Relaxed structures: CuGaSe2

Biaxial strain was applied to CuGaSe2 in the (001) plane. Positive strain is tensile. The atoms and the rest of the lattice relaxed, so that the only stress is the imposed one.

CuGaSe2 (I-42d), -1.5% biaxial strain in the (001) plane, relaxed in PBE:
{"group": "I-42d", "cell": {"a": 5.587, "c": 11.451}, "sites": [["Cu", "4a", 0, 0, 0], ["Ga", "4b", 0, 0, 0.5], ["Se", "8d", 0.2429, 0.75, 0.125]]}

CuGaSe2 (I-42d), +1.5% biaxial strain in the (001) plane, relaxed in PBE:
{"group": "I-42d", "cell": {"a": 5.757, "c": 11.07}, "sites": [["Cu", "4a", 0, 0, 0], ["Ga", "4b", 0, 0, 0.5], ["Se", "8d", 0.2448, 0.75, 0.125]]}

CuGaSe2 (I-42d), +3% biaxial strain in the (001) plane, relaxed in PBE:
{"group": "I-42d", "cell": {"a": 5.842, "c": 10.874}, "sites": [["Cu", "4a", 0, 0, 0], ["Ga", "4b", 0, 0, 0.5], ["Se", "8d", 0.2459, 0.75, 0.125]]}

CuGaSe2 (I-42d), +3% biaxial strain in the (001) plane, other dimensions held, relaxed in PBE:
{"group": "I-42d", "cell": {"a": 5.842, "c": 11.261}, "sites": [["Cu", "4a", 0, 0, 0], ["Ga", "4b", 0, 0, 0.5], ["Se", "8d", 0.2458, 0.75, 0.125]]}
